Computed properties of RhNi2Al3 (P4/mmm)

This crystal was modelled from IrNi2Al3 (P4/mmm; itself made from NiAl by substitution) by replacing Ir by Rh.

How was it computed?
We optimised the atoms and lattice with plane-wave PBEsol in VASP, keeping the symmetry. For comparison we relaxed it with the machine-learned potential MACE-MPA-0.

Computing times, on virtual CPUs of a shared server
Method | k-points | One run
PBEsol (VASP) | 14×14×5 | 87 s on 1 CPU
SCAN (VASP) | 14×14×5 | 7.7 min on 1 CPU
MACE-MPA-0 | n/a | under 1 s on 1 CPU
One run is the wall time to compute the 6-atom cell from scratch, at fixed geometry with those k-points, plus any analysis of its bands, orbitals and charges, which differs between methods.

The properties listed below are for a state with no moment on Ni. The plasma energy is the unscreened one, from the bands' slopes on the Fermi surface, which was sampled on a fine grid of its own, and not on the k-mesh. It is not the plasmon's energy, which is shifted by transitions between bands. Among metals that have been measured, Drude fits to optical data mostly come within 10% of such values for simple and noble metals. They are up to about 40% lower for transition metals and their compounds, and lower still for strongly correlated ones. The mean over directions is a root mean square. The product ρλ of resistivity and mean free path follows from the Fermi surface alone, which was sampled on a fine grid of its own, and not on the k-mesh. It assumes one mean free path λ for all electrons, and gives neither ρ nor λ by itself. The smaller it is, the less resistivity a thin film's or wire's surfaces add. As a guide to real films it is rough: among metals that have been measured, fits to resistivity against thickness match it for some, and are larger for most, at times tenfold. The mean over directions is a harmonic one.

What does the calculation predict?
Method | Formation energy (eV/atom) | Volume per atom (Å³) | Drude plasma energy (mean over directions), in eV | Resistivity times mean free path, ρλ (mean over directions), in 10⁻¹⁶ Ω m²
PBEsol | −0.806 | 12.24 | 5.74 | 10.15
MACE-MPA-0 | −0.796 | 12.52 | n/a | n/a

It has no band gap in PBEsol, and the states at the Fermi level are mainly Ni d and Rh d.

What is known of its stability?
At 0 K, MACE-MPA-0 finds no imaginary vibration in a supercell of 24 atoms.

Where are the atoms?
The crystal is tetragonal (P4/mmm). Its primitive cell in extended XYZ format, in Å:
6
Lattice="2.9011 0 0 0 2.9011 0 0 0 8.7251" pbc="T T T"
Al 1.451 1.451 7.187
Al 1.451 1.451 1.538
Al 1.451 1.451 4.363
Ni 0 0 5.778
Ni 0 0 2.947
Rh 0 0 0